Trigonal Hf4TaSe10 from first principles

The starting structure is that of HfSe2 (P-3m1), with 1/5 of the Hf replaced by Ta in one ordered arrangement.

The geometry is from r2SCAN+D3(BJ) (our DFT code, 500 eV cutoff) under symmetry constraints. Values from rVV10 (our DFT code) follow a separate relaxation.

Computing times, on virtual CPUs of a shared AMD EPYC server
Method | k-points | One run
r2SCAN+D3(BJ) (our DFT code) | 10×10×1 | 87 s on 1 CPU
r2SCAN+D3(BJ) (VASP) | 10×10×1 | not given
rVV10 (our DFT code) | 10×10×1 | 54 s on 1 CPU
r2SCAN-L (VASP) | 10×10×1 | not given
r2SCAN+rVV10 (VASP) | 10×10×1 | not given
HSE06+D3(BJ) (VASP) | 10×10×1 | not given
One run is the wall time to compute the 15-atom cell from scratch, at fixed geometry with those k-points, plus any analysis of its bands, orbitals and charges, which differs between methods. HSE06+D3(BJ) (VASP) takes its exact exchange from every second k-point along each axis.

The density of states is a broadened average over interpolated bands, and can be 20% or more from the value at the Fermi level itself.

Trigonal, P-3m1 (No. 164), with a = 3.700 Å, c = 31.064 Å
Se 2d (1/3, 2/3, 0.0497), 2d (1/3, 2/3, 0.2508), 2d (2/3, 1/3, 0.1514), 2d (1/3, 2/3, 0.4504), 2d (2/3, 1/3, 0.3524)
Hf 2c (0, 0, 0.1005), 2c (0, 0, 0.3016)
Ta 1b (0, 0, 1/2)

Property | r2SCAN+D3(BJ) | rVV10
Formation energy (eV/atom) | −1.405 | −1.149
Bulk modulus (GPa) | n/a | 37
Density of states within 0.4 eV of E_F (states/eV per atom) | 0.21 | 0.24
Shear modulus (GPa) | n/a | 24

At 0 K, rVV10 finds no imaginary vibration at the zone centre.